Relaxed structures: CsSnGaF6

One point defect at a time was put into CsSnGaF6: F vacancy (site 6 of 6); H interstitial. The perfect cell has 27 atoms. Its lattice was held, and the atoms relaxed.

A neutral F vacancy (site 6 of 6) in CsSnGaF6 (P1), 27-atom cell, spin-polarized, relaxed in PBEsol:
26
Lattice="-2.6647 -4.9907 5.8144 5.6669 0.0346 5.8076 -2.9849 5.0326 5.8133" pbc="T T T"
F -1.23 1.288 2.454
F 2.726 0.106 4.231
F -1.255 -2.369 4.455
F -1.45 2.556 4.592
Cs 0.023 0.048 5.831
Cs 5.644 0.039 5.797
F -1.109 -3.452 7.799
F 1.694 1.232 7.9
F -1.371 1.276 8.19
F -2.514 3.571 8.39
F 0.413 -1.254 8.572
Sn -2.812 -1.728 8.728
Sn -0.228 3.288 8.707
Sn 2.733 -1.614 8.839
Ga 0.192 -3.141 9.122
Ga -2.885 1.848 9.193
Ga 2.84 1.873 9.177
F -1.28 -2.507 10.223
F -2.918 0.234 10.173
F 2.797 0.205 10.156
F 1.379 2.542 10.213
F -1.41 2.541 10.377
F 1.649 -2.412 10.534
Cs -0.006 0.054 11.605
F 1.482 1.411 13.785
F 0.418 -1.42 14.177

A neutral H interstitial in CsSnGaF6 (P1), 27-atom cell, spin-polarized, relaxed in PBEsol:
28
Lattice="-2.6647 -4.9907 5.8144 5.6669 0.0346 5.8076 -2.9849 5.0326 5.8133" pbc="T T T"
F 2.707 0.122 4.261
F -1.385 2.474 4.472
F -1.119 -2.5 4.635
Cs 0.041 0.004 5.804
H 2.942 -1.132 7.051
F 1.52 1.535 7.816
F -1.044 -3.526 7.927
F 4.347 1.364 8.039
F -1.425 1.357 8.062
F 1.713 -3.655 8.224
F 0.611 -1.397 8.538
F -2.54 3.649 8.53
Sn -2.811 -1.732 8.64
Sn 2.815 -1.801 8.731
Sn -0.178 3.306 8.658
Ga 2.834 1.906 9.059
Ga -2.827 1.882 9.234
Ga 0.154 -3.158 9.28
F 2.753 0.22 9.92
F -2.874 0.165 10.031
F -1.305 -2.4 10.25
F 1.45 2.628 10.167
F -1.285 2.446 10.343
F 1.454 -2.612 10.566
Cs -5.588 0.01 11.617
Cs 0.086 0.058 11.573
F 1.445 1.634 13.812
F 0.517 -1.336 14.162
